Relaxed structures: Ti3Pt2NiGe3

In Ti3Pt2NiGe3, every Ti atom was replaced by Zr or Hf. Each began in the structure of Ti3Pt2NiGe3, and the atoms and the lattice relaxed within its symmetry.

Ti3Pt2NiGe3 (P3m1), relaxed in HSE06 (our DFT code):
{"group": "P3m1", "cell": {"a": 4.122, "c": 10.106}, "sites": [["Ge", "1a", 0, 0, 0.8461], ["Ge", "1b", "1/3", "2/3", 0.4997], ["Ge", "1c", "2/3", "1/3", 0.1566], ["Ni", "1a", 0, 0, 0.0839], ["Pt", "1b", "1/3", "2/3", 0.7543], ["Pt", "1c", "2/3", "1/3", 0.4118], ["Ti", "1a", 0, 0, 0.3225], ["Ti", "1b", "1/3", "2/3", 0.0085], ["Ti", "1c", "2/3", "1/3", 0.6666]]}

Ti3Pt2NiGe3 (P3m1), relaxed in PBEsol (our DFT code):
{"group": "P3m1", "cell": {"a": 4.113, "c": 10.093}, "sites": [["Ge", "1a", 0, 0, 0.8467], ["Ge", "1b", "1/3", "2/3", 0.4999], ["Ge", "1c", "2/3", "1/3", 0.1563], ["Ni", "1a", 0, 0, 0.0842], ["Pt", "1b", "1/3", "2/3", 0.7543], ["Pt", "1c", "2/3", "1/3", 0.4114], ["Ti", "1a", 0, 0, 0.322], ["Ti", "1b", "1/3", "2/3", 0.0088], ["Ti", "1c", "2/3", "1/3", 0.6664]]}

Ti3Pt2NiGe3 (P3m1), relaxed in r2SCAN-L (VASP):
{"group": "P3m1", "cell": {"a": 4.147, "c": 10.181}, "sites": [["Ge", "1a", 0, 0, 0.8473], ["Ge", "1b", "1/3", "2/3", 0.5], ["Ge", "1c", "2/3", "1/3", 0.1559], ["Ni", "1a", 0, 0, 0.0842], ["Pt", "1b", "1/3", "2/3", 0.7543], ["Pt", "1c", "2/3", "1/3", 0.4113], ["Ti", "1a", 0, 0, 0.3221], ["Ti", "1b", "1/3", "2/3", 0.0086], ["Ti", "1c", "2/3", "1/3", 0.6662]]}

Zr3Pt2NiGe3 (P3m1), relaxed in PBEsol (our DFT code):
{"group": "P3m1", "cell": {"a": 4.269, "c": 10.457}, "sites": [["Ge", "1a", 0, 0, 0.8445], ["Ge", "1b", "1/3", "2/3", 0.4989], ["Ge", "1c", "2/3", "1/3", 0.1585], ["Ni", "1a", 0, 0, 0.0823], ["Pt", "1b", "1/3", "2/3", 0.7548], ["Pt", "1c", "2/3", "1/3", 0.4127], ["Zr", "1a", 0, 0, 0.3223], ["Zr", "1b", "1/3", "2/3", 0.0088], ["Zr", "1c", "2/3", "1/3", 0.6671]]}

Zr3Pt2NiGe3 (P3m1), relaxed in r2SCAN (our DFT code):
{"group": "P3m1", "cell": {"a": 4.295, "c": 10.521}, "sites": [["Ge", "1a", 0, 0, 0.8445], ["Ge", "1b", "1/3", "2/3", 0.4987], ["Ge", "1c", "2/3", "1/3", 0.1587], ["Ni", "1a", 0, 0, 0.0822], ["Pt", "1b", "1/3", "2/3", 0.7547], ["Pt", "1c", "2/3", "1/3", 0.4129], ["Zr", "1a", 0, 0, 0.3226], ["Zr", "1b", "1/3", "2/3", 0.0085], ["Zr", "1c", "2/3", "1/3", 0.6672]]}

Zr3Pt2NiGe3 (P3m1), relaxed in r2SCAN-L (VASP):
{"group": "P3m1", "cell": {"a": 4.31, "c": 10.562}, "sites": [["Ge", "1a", 0, 0, 0.8449], ["Ge", "1b", "1/3", "2/3", 0.4993], ["Ge", "1c", "2/3", "1/3", 0.1579], ["Ni", "1a", 0, 0, 0.0822], ["Pt", "1b", "1/3", "2/3", 0.7548], ["Pt", "1c", "2/3", "1/3", 0.4127], ["Zr", "1a", 0, 0, 0.3226], ["Zr", "1b", "1/3", "2/3", 0.0085], ["Zr", "1c", "2/3", "1/3", 0.6671]]}

Hf3Pt2NiGe3 (P3m1), relaxed in PBEsol (our DFT code):
{"group": "P3m1", "cell": {"a": 4.251, "c": 10.415}, "sites": [["Ge", "1a", 0, 0, 0.845], ["Ge", "1b", "1/3", "2/3", 0.4992], ["Ge", "1c", "2/3", "1/3", 0.1578], ["Hf", "1a", 0, 0, 0.3225], ["Hf", "1b", "1/3", "2/3", 0.0086], ["Hf", "1c", "2/3", "1/3", 0.6671], ["Ni", "1a", 0, 0, 0.0821], ["Pt", "1b", "1/3", "2/3", 0.7549], ["Pt", "1c", "2/3", "1/3", 0.4127]]}

Hf3Pt2NiGe3 (P3m1), relaxed in r2SCAN (our DFT code):
{"group": "P3m1", "cell": {"a": 4.271, "c": 10.463}, "sites": [["Ge", "1a", 0, 0, 0.8451], ["Ge", "1b", "1/3", "2/3", 0.4991], ["Ge", "1c", "2/3", "1/3", 0.158], ["Hf", "1a", 0, 0, 0.3227], ["Hf", "1b", "1/3", "2/3", 0.0083], ["Hf", "1c", "2/3", "1/3", 0.6671], ["Ni", "1a", 0, 0, 0.0822], ["Pt", "1b", "1/3", "2/3", 0.7547], ["Pt", "1c", "2/3", "1/3", 0.4128]]}

Hf3Pt2NiGe3 (P3m1), relaxed in r2SCAN-L (VASP):
{"group": "P3m1", "cell": {"a": 4.281, "c": 10.495}, "sites": [["Ge", "1a", 0, 0, 0.8456], ["Ge", "1b", "1/3", "2/3", 0.4996], ["Ge", "1c", "2/3", "1/3", 0.1573], ["Hf", "1a", 0, 0, 0.3228], ["Hf", "1b", "1/3", "2/3", 0.0082], ["Hf", "1c", "2/3", "1/3", 0.667], ["Ni", "1a", 0, 0, 0.0822], ["Pt", "1b", "1/3", "2/3", 0.7547], ["Pt", "1c", "2/3", "1/3", 0.4126]]}

Zr3Pt2NiGe3 (P3m1), held on the lattice of Ti3Pt2NiGe3, relaxed in HSE06 (our DFT code):
{"group": "P3m1", "cell": {"a": 4.122, "c": 10.106}, "sites": [["Ge", "1a", 0, 0, 0.845], ["Ge", "1b", "1/3", "2/3", 0.4991], ["Ge", "1c", "2/3", "1/3", 0.158], ["Ni", "1a", 0, 0, 0.082], ["Pt", "1b", "1/3", "2/3", 0.7556], ["Pt", "1c", "2/3", "1/3", 0.4123], ["Zr", "1a", 0, 0, 0.3205], ["Zr", "1b", "1/3", "2/3", 0.0105], ["Zr", "1c", "2/3", "1/3", 0.6669]]}

Zr3Pt2NiGe3 (P3m1), held on the lattice of Ti3Pt2NiGe3, relaxed in PBEsol (our DFT code):
{"group": "P3m1", "cell": {"a": 4.113, "c": 10.093}, "sites": [["Ge", "1a", 0, 0, 0.8456], ["Ge", "1b", "1/3", "2/3", 0.4994], ["Ge", "1c", "2/3", "1/3", 0.1575], ["Ni", "1a", 0, 0, 0.0821], ["Pt", "1b", "1/3", "2/3", 0.7558], ["Pt", "1c", "2/3", "1/3", 0.4121], ["Zr", "1a", 0, 0, 0.3202], ["Zr", "1b", "1/3", "2/3", 0.0107], ["Zr", "1c", "2/3", "1/3", 0.6667]]}

Zr3Pt2NiGe3 (P3m1), held on the lattice of Ti3Pt2NiGe3, relaxed in r2SCAN (our DFT code):
{"group": "P3m1", "cell": {"a": 4.132, "c": 10.14}, "sites": [["Ge", "1a", 0, 0, 0.8455], ["Ge", "1b", "1/3", "2/3", 0.4992], ["Ge", "1c", "2/3", "1/3", 0.1577], ["Ni", "1a", 0, 0, 0.0821], ["Pt", "1b", "1/3", "2/3", 0.7557], ["Pt", "1c", "2/3", "1/3", 0.4122], ["Zr", "1a", 0, 0, 0.3203], ["Zr", "1b", "1/3", "2/3", 0.0105], ["Zr", "1c", "2/3", "1/3", 0.6668]]}

Zr3Pt2NiGe3 (P3m1), held on the lattice of Ti3Pt2NiGe3, relaxed in r2SCAN-L (VASP):
{"group": "P3m1", "cell": {"a": 4.147, "c": 10.181}, "sites": [["Ge", "1a", 0, 0, 0.8462], ["Ge", "1b", "1/3", "2/3", 0.4992], ["Ge", "1c", "2/3", "1/3", 0.1574], ["Ni", "1a", 0, 0, 0.0821], ["Pt", "1b", "1/3", "2/3", 0.7557], ["Pt", "1c", "2/3", "1/3", 0.412], ["Zr", "1a", 0, 0, 0.3203], ["Zr", "1b", "1/3", "2/3", 0.0104], ["Zr", "1c", "2/3", "1/3", 0.6666]]}
